Relaxed structures from a DFT study of Zn on La's site in La2O3 (P-3m1)

They can include metastable forms and reference structures, such as a clean host or a free molecule. Learned potentials proposed many of the starting structures, and made any amorphous part.

A periodic cell (23 La, 36 O and 1 Zn atoms, charge -3), relaxed in DD-RSH-CAM:
60
Lattice="7.8705 0 -6.1266 -3.9353 6.8161 -6.1266 3.9353 6.8161 6.1266" pbc="T T T"
O 1.939 5.65 -8.332
O 5.96 5.672 -8.22
La 1.921 7.897 -7.679
La 5.976 7.942 -7.679
La 3.929 4.511 -7.623
O 3.936 9.088 -7.516
O 5.438 3.482 -6.179
O -0.016 6.755 -6.161
O 3.852 6.553 -6.048
O 6.175 10.281 -6.048
Zn 7.871 2.276 -4.978
La 3.938 9.085 -4.798
La 3.961 2.238 -4.562
La 5.836 5.593 -4.621
La -1.95 5.718 -4.562
La 1.959 5.688 -4.628
La 7.869 9.076 -4.628
La -0.039 9.187 -4.62
La 6.012 12.481 -4.618
O 5.86 7.923 -4.084
O 1.968 8.004 -4.085
O 3.983 11.333 -4.086
O 5.819 1.061 -3.871
O 0.004 4.525 -3.923
O 3.879 4.497 -3.888
O 7.849 4.653 -3.871
O -1.857 7.913 -3.871
O 7.94 11.333 -3.889
O 3.938 9.089 -2.303
O 0 2.271 -2.204
O 1.913 5.747 -2.235
O 5.892 5.723 -2.205
O 7.842 9.008 -2.233
O 0.046 9.077 -2.205
O 2.054 12.51 -2.235
O 3.898 2.227 -2.092
O 9.82 5.732 -2.092
La 7.846 4.612 -1.552
La 2 7.979 -1.579
La 5.867 7.964 -1.579
La 3.947 11.321 -1.58
La 1.922 1.091 -1.469
La 0.061 4.528 -1.47
La 3.911 4.569 -1.494
La 9.823 8.011 -1.469
La 0.035 11.369 -1.496
O 2.263 3.776 -0.055
O 3.964 6.925 -0.062
O 2.051 10.144 -0.061
O 5.797 10.194 -0.062
O 0.171 13.189 -0.052
O 0.061 6.83 -0.034
O 7.828 6.862 -0.034
O 5.719 3.612 0.076
La 5.917 5.683 1.498
La 3.937 9.087 1.517
La 1.927 5.675 1.565
O 3.926 4.616 2.236
O 1.982 7.963 2.204
O 5.889 7.956 2.203

A periodic cell (24 La and 36 O atoms), relaxed in DD-RSH-CAM:
60
Lattice="7.8705 0 -6.1266 -3.9353 6.8161 -6.1266 3.9353 6.8161 6.1266" pbc="T T T"
O 1.954 5.671 -8.304
O 5.894 5.672 -8.307
O 3.935 9.08 -8.304
La 5.889 7.937 -7.654
La 3.923 4.548 -7.649
La 1.962 7.953 -7.645
O 7.86 0.009 -6.131
O 1.995 3.409 -6.111
O 5.917 3.405 -6.127
O 0.011 6.829 -6.143
O 3.93 6.805 -6.144
O 7.859 6.785 -6.124
O 5.873 10.236 -6.128
La 3.927 2.268 -4.613
La 7.863 2.264 -4.61
La -1.97 5.672 -4.606
La 1.98 5.671 -4.602
La 5.918 5.673 -4.602
La -0.001 9.082 -4.6
La 3.937 9.093 -4.601
La 7.869 9.09 -4.603
La 5.893 12.496 -4.61
O 0.005 4.545 -3.966
O 3.947 4.548 -3.951
O -1.966 7.945 -3.956
O 5.903 7.954 -3.962
O 3.919 11.362 -3.953
O 7.868 11.359 -3.963
O 5.899 1.133 -3.948
O 7.877 4.533 -3.947
O 1.971 7.952 -3.947
O 0 2.274 -2.182
O 3.928 2.276 -2.179
O 1.972 5.68 -2.17
O 5.915 5.686 -2.168
O 9.837 5.684 -2.175
O -0.005 9.078 -2.154
O 3.936 9.091 -2.159
O 7.87 9.088 -2.184
O 1.959 12.497 -2.17
La 1.971 1.14 -1.521
La -0.003 4.547 -1.524
La 3.947 4.544 -1.523
La 7.875 4.528 -1.519
La 1.969 7.948 -1.527
La 5.905 7.948 -1.525
La 9.842 7.955 -1.529
La -0.006 11.359 -1.526
La 3.92 11.368 -1.525
O 1.962 3.403 0
O 5.897 3.397 -0.012
O 3.953 6.8 0
O 7.874 6.836 0.011
O 1.967 10.236 0.001
La 1.961 5.675 1.52
La 5.89 5.691 1.523
La 3.935 9.091 1.522
O 3.931 4.537 2.173
O 1.964 7.954 2.157
O 5.895 7.95 2.176
